Relaxed structures: ZnCo2Ga

In ZnCo2Ga, every Co atom was replaced by Ni, Rh or Ir. Each began in the structure of ZnCo2Ga, and the atoms and the lattice relaxed within its symmetry.

ZnCo2Ga (Fm-3m), relaxed in AM05 (VASP):
{"group": "Fm-3m", "cell": {"a": 5.654}, "sites": [["Co", "8c", 0.25, 0.25, 0.25], ["Ga", "4b", 0, 0, 0.5], ["Zn", "4a", 0, 0, 0]]}

ZnCo2Ga (Fm-3m), relaxed in N12 (VASP):
{"group": "Fm-3m", "cell": {"a": 5.668}, "sites": [["Co", "8c", 0.25, 0.25, 0.25], ["Ga", "4b", 0, 0, 0.5], ["Zn", "4a", 0, 0, 0]]}

ZnCo2Ga (Fm-3m), relaxed in MS2 (GPAW):
{"group": "Fm-3m", "cell": {"a": 5.67}, "sites": [["Co", "8c", 0.25, 0.25, 0.25], ["Ga", "4b", 0, 0, 0.5], ["Zn", "4a", 0, 0, 0]]}

ZnCo2Ga (Fm-3m), relaxed in rev-vdW-DF2 (CP2K):
{"group": "Fm-3m", "cell": {"a": 5.716}, "sites": [["Co", "8c", 0.25, 0.25, 0.25], ["Ga", "4b", 0, 0, 0.5], ["Zn", "4a", 0, 0, 0]]}

ZnNi2Ga (Fm-3m), relaxed in r2SCAN (our DFT code):
{"group": "Fm-3m", "cell": {"a": 5.726}, "sites": [["Ga", "4b", 0, 0, 0.5], ["Ni", "8c", 0.25, 0.25, 0.25], ["Zn", "4a", 0, 0, 0]]}

ZnNi2Ga (Fm-3m), relaxed in PBEsol (our DFT code):
{"group": "Fm-3m", "cell": {"a": 5.713}, "sites": [["Ga", "4b", 0, 0, 0.5], ["Ni", "8c", 0.25, 0.25, 0.25], ["Zn", "4a", 0, 0, 0]]}

ZnNi2Ga (Fm-3m), relaxed in AM05 (VASP):
{"group": "Fm-3m", "cell": {"a": 5.709}, "sites": [["Ga", "4b", 0, 0, 0.5], ["Ni", "8c", 0.25, 0.25, 0.25], ["Zn", "4a", 0, 0, 0]]}

ZnNi2Ga (Fm-3m), relaxed in N12 (VASP):
{"group": "Fm-3m", "cell": {"a": 5.723}, "sites": [["Ga", "4b", 0, 0, 0.5], ["Ni", "8c", 0.25, 0.25, 0.25], ["Zn", "4a", 0, 0, 0]]}

ZnNi2Ga (Fm-3m), relaxed in MS2 (GPAW):
{"group": "Fm-3m", "cell": {"a": 5.707}, "sites": [["Ga", "4b", 0, 0, 0.5], ["Ni", "8c", 0.25, 0.25, 0.25], ["Zn", "4a", 0, 0, 0]]}

ZnNi2Ga (Fm-3m), relaxed in HSE06 (our DFT code):
{"group": "Fm-3m", "cell": {"a": 5.749}, "sites": [["Ga", "4b", 0, 0, 0.5], ["Ni", "8c", 0.25, 0.25, 0.25], ["Zn", "4a", 0, 0, 0]]}

ZnRh2Ga (Fm-3m), relaxed in r2SCAN (our DFT code):
{"group": "Fm-3m", "cell": {"a": 5.975}, "sites": [["Ga", "4b", 0, 0, 0.5], ["Rh", "8c", 0.25, 0.25, 0.25], ["Zn", "4a", 0, 0, 0]]}

ZnRh2Ga (Fm-3m), relaxed in PBEsol (our DFT code):
{"group": "Fm-3m", "cell": {"a": 5.955}, "sites": [["Ga", "4b", 0, 0, 0.5], ["Rh", "8c", 0.25, 0.25, 0.25], ["Zn", "4a", 0, 0, 0]]}

ZnRh2Ga (Fm-3m), relaxed in AM05 (VASP):
{"group": "Fm-3m", "cell": {"a": 5.949}, "sites": [["Ga", "4b", 0, 0, 0.5], ["Rh", "8c", 0.25, 0.25, 0.25], ["Zn", "4a", 0, 0, 0]]}

ZnRh2Ga (Fm-3m), relaxed in N12 (VASP):
{"group": "Fm-3m", "cell": {"a": 5.977}, "sites": [["Ga", "4b", 0, 0, 0.5], ["Rh", "8c", 0.25, 0.25, 0.25], ["Zn", "4a", 0, 0, 0]]}

ZnRh2Ga (Fm-3m), relaxed in MS2 (GPAW):
{"group": "Fm-3m", "cell": {"a": 5.968}, "sites": [["Ga", "4b", 0, 0, 0.5], ["Rh", "8c", 0.25, 0.25, 0.25], ["Zn", "4a", 0, 0, 0]]}

ZnRh2Ga (Fm-3m), relaxed in HSE06 (our DFT code):
{"group": "Fm-3m", "cell": {"a": 5.977}, "sites": [["Ga", "4b", 0, 0, 0.5], ["Rh", "8c", 0.25, 0.25, 0.25], ["Zn", "4a", 0, 0, 0]]}

ZnIr2Ga (Fm-3m), relaxed in AM05 (VASP):
{"group": "Fm-3m", "cell": {"a": 5.993}, "sites": [["Ga", "4b", 0, 0, 0.5], ["Ir", "8c", 0.25, 0.25, 0.25], ["Zn", "4a", 0, 0, 0]]}

ZnIr2Ga (Fm-3m), relaxed in N12 (VASP):
{"group": "Fm-3m", "cell": {"a": 6.012}, "sites": [["Ga", "4b", 0, 0, 0.5], ["Ir", "8c", 0.25, 0.25, 0.25], ["Zn", "4a", 0, 0, 0]]}

ZnIr2Ga (Fm-3m), relaxed in MS2 (GPAW):
{"group": "Fm-3m", "cell": {"a": 5.993}, "sites": [["Ga", "4b", 0, 0, 0.5], ["Ir", "8c", 0.25, 0.25, 0.25], ["Zn", "4a", 0, 0, 0]]}

ZnIr2Ga (Fm-3m), relaxed in rev-vdW-DF2 (CP2K):
{"group": "Fm-3m", "cell": {"a": 6.061}, "sites": [["Ga", "4b", 0, 0, 0.5], ["Ir", "8c", 0.25, 0.25, 0.25], ["Zn", "4a", 0, 0, 0]]}

ZnIr2Ga (Fm-3m), held on the lattice of ZnCo2Ga, relaxed in r2SCAN (our DFT code):
{"group": "Fm-3m", "cell": {"a": 5.672}, "sites": [["Ga", "4b", 0, 0, 0.5], ["Ir", "8c", 0.25, 0.25, 0.25], ["Zn", "4a", 0, 0, 0]]}

ZnIr2Ga (Fm-3m), held on the lattice of ZnCo2Ga, relaxed in PBEsol (our DFT code):
{"group": "Fm-3m", "cell": {"a": 5.66}, "sites": [["Ga", "4b", 0, 0, 0.5], ["Ir", "8c", 0.25, 0.25, 0.25], ["Zn", "4a", 0, 0, 0]]}

ZnIr2Ga (Fm-3m), held on the lattice of ZnCo2Ga, relaxed in AM05 (VASP):
{"group": "Fm-3m", "cell": {"a": 5.654}, "sites": [["Ga", "4b", 0, 0, 0.5], ["Ir", "8c", 0.25, 0.25, 0.25], ["Zn", "4a", 0, 0, 0]]}

ZnIr2Ga (Fm-3m), held on the lattice of ZnCo2Ga, relaxed in N12 (VASP):
{"group": "Fm-3m", "cell": {"a": 5.668}, "sites": [["Ga", "4b", 0, 0, 0.5], ["Ir", "8c", 0.25, 0.25, 0.25], ["Zn", "4a", 0, 0, 0]]}

ZnIr2Ga (Fm-3m), held on the lattice of ZnCo2Ga, relaxed in MS2 (GPAW):
{"group": "Fm-3m", "cell": {"a": 5.67}, "sites": [["Ga", "4b", 0, 0, 0.5], ["Ir", "8c", 0.25, 0.25, 0.25], ["Zn", "4a", 0, 0, 0]]}

ZnIr2Ga (Fm-3m), held on the lattice of ZnCo2Ga, relaxed in HSE06 (our DFT code):
{"group": "Fm-3m", "cell": {"a": 5.677}, "sites": [["Ga", "4b", 0, 0, 0.5], ["Ir", "8c", 0.25, 0.25, 0.25], ["Zn", "4a", 0, 0, 0]]}
